Relaxed structures: SrZrO3

In SrZrO3, every Sr atom was replaced by Mg, Ca or Pb. Each began in the structure of SrZrO3, and the atoms and the lattice relaxed within its symmetry.

SrZrO3 (R-3c), unstable to distortion according to a learned potential, relaxed in HSE06 (VASP):
{"group": "R-3c", "cell": {"a": 5.826, "c": 14.179}, "sites": [["O", "18e", 0, 0.4342, 0.25], ["Sr", "6a", 0, 0, 0.25], ["Zr", "6b", 0, 0, 0]]}

SrZrO3 (R-3c), unstable to distortion according to a learned potential, relaxed in PBEsol (VASP):
{"group": "R-3c", "cell": {"a": 5.816, "c": 14.113}, "sites": [["O", "18e", 0, 0.4307, 0.25], ["Sr", "6a", 0, 0, 0.25], ["Zr", "6b", 0, 0, 0]]}

CaZrO3 (R-3c), held on the lattice of SrZrO3, relaxed in HSE06 (VASP):
{"group": "R-3c", "cell": {"a": 5.826, "c": 14.179}, "sites": [["Ca", "6a", 0, 0, 0.25], ["O", "18e", 0, 0.409, 0.25], ["Zr", "6b", 0, 0, 0]]}

CaZrO3 (R-3c), held on the lattice of SrZrO3, relaxed in PBEsol (VASP):
{"group": "R-3c", "cell": {"a": 5.816, "c": 14.113}, "sites": [["Ca", "6a", 0, 0, 0.25], ["O", "18e", 0, 0.4061, 0.25], ["Zr", "6b", 0, 0, 0]]}
